Relaxed structures: Sn2Si5Ge7

One point defect at a time was put into Sn2Si5Ge7: Sn-on-Si antisite (site 1 of 3); Sn vacancy; Si-on-Sn antisite. The perfect cell has 28 atoms. Its lattice was held, and the atoms relaxed.

Sn2Si5Ge7 (Imm2), relaxed in PBEsol (GPAW):
{"group": "Imm2", "cell": {"a": 4.036, "b": 28.242, "c": 5.702}, "sites": [["Ge", "2a", 0, 0, 0.7364], ["Ge", "4d", 0, 0.1509, 0.7356], ["Ge", "4d", 0, 0.2861, 0.7379], ["Ge", "4d", 0, 0.4273, 0.7831], ["Si", "2b", 0, 0.5, 0.0053], ["Si", "4d", 0, 0.2179, 0.9967], ["Si", "4d", 0, 0.3539, 0.9992], ["Sn", "4d", 0, 0.0752, 0.0017]]}

A neutral Sn-on-Si antisite (site 1 of 3) in Sn2Si5Ge7 (Imm2), 28-atom cell, relaxed in PBEsol (GPAW):
28
Lattice="4.0358 0 -5.702 4.0358 0 5.702 -2.0179 -14.121 -2.851" pbc="T T T"
Sn 4.024 -11.953 -5.692
Sn 4.039 0 -5.686
Ge 2.019 -8.088 -4.358
Ge 2.023 -4.299 -4.374
Ge 2.016 -12.073 -4.075
Si 2.019 -9.991 -2.861
Si 2.018 -6.174 -2.873
Sn 2.024 -2.182 -2.841
Sn 6.042 -2.168 -2.841
Ge -0.002 -9.849 -1.526
Ge 4.041 -9.822 -1.523
Ge -0.001 -6.098 -1.514
Ge 4.037 -6.033 -1.507
Ge 4.034 -2.048 -1.224
Sn 4.042 -11.939 0.01
Si 0 -7.989 -0.023
Si 4.036 -7.947 -0.022
Si 0.001 -4.234 -0.003
Si 4.037 -4.13 -0.01
Si 4.039 0 0.046
Ge 2.017 -8.023 1.337
Ge 2.015 -4.271 1.325
Ge 2.138 0 1.458
Ge 5.94 0 1.462
Ge 2.014 -11.877 1.564
Si 2.019 -9.887 2.848
Si 2.018 -6.132 2.828
Ge 4.032 -2.244 4.415

A neutral Sn vacancy in Sn2Si5Ge7 (Imm2), 28-atom cell, relaxed in PBEsol (GPAW):
27
Lattice="4.0358 0 -5.702 4.0358 0 5.702 -2.0179 -14.121 -2.851" pbc="T T T"
Si 2.039 -13.935 -8.507
Sn 4.048 -12.01 -5.53
Ge 1.552 -12.112 -4.364
Ge 2.016 -8.133 -4.317
Ge 2.016 -4.083 -4.289
Si 1.958 -10.162 -2.905
Si 2.006 -6.114 -2.875
Sn 2.012 -1.703 -2.883
Si 1.996 -13.974 -2.811
Sn 6.056 -2.099 -2.816
Ge 0.001 -14.071 -1.459
Ge 4.036 -10.436 -1.546
Ge -0.002 -9.937 -1.482
Ge 4.034 -6.222 -1.465
Ge -0.002 -6.049 -1.455
Ge 4.03 -13.359 -1.441
Ge 4.028 -2.004 -1.165
Si 4.033 -8.317 -0.052
Si 0 -8.021 -0.006
Si 4.027 -4.181 -0.001
Si 0.006 -4.08 0.008
Ge 2.513 -12.117 1.329
Ge 2.015 -8.194 1.386
Ge 2.016 -4.275 1.393
Si 2.078 -10.198 2.796
Si 2.028 -6.219 2.838
Ge 4.034 -1.936 4.548

A neutral Si-on-Sn antisite in Sn2Si5Ge7 (Imm2), 28-atom cell, relaxed in PBEsol (GPAW):
28
Lattice="4.0358 0 -5.702 4.0358 0 5.702 -2.0179 -14.121 -2.851" pbc="T T T"
Si 2.02 -14.067 -8.533
Sn 4.036 -11.998 -5.697
Si 4.034 -4.11 -5.702
Ge 2.027 -8.088 -4.324
Ge 2.021 -4.212 -4.333
Ge 1.904 -12.069 -4.204
Si 2.015 -10.04 -2.858
Si 2.019 -6.135 -2.862
Si 2.015 -14.078 -2.831
Sn 6.053 -2.118 -2.842
Sn 2.018 -2.023 -2.841
Ge -0.001 -14.115 -1.513
Ge 4.036 -13.944 -1.461
Ge -0.001 -9.866 -1.515
Ge 4.039 -6.091 -1.473
Ge -0.003 -6.037 -1.483
Ge 4.037 -10.037 -1.445
Ge 4.044 -2.045 -1.22
Si 4.036 -12.008 0.011
Si 4.036 -8.058 -0.013
Si 0 -7.977 -0.016
Si 4.037 -4.143 0.004
Ge 2.008 -8.107 1.375
Ge 2.015 -4.266 1.352
Ge 2.133 -12.068 1.497
Si 2.021 -10.048 2.844
Si 2.017 -6.166 2.837
Ge 4.027 -2.022 4.479
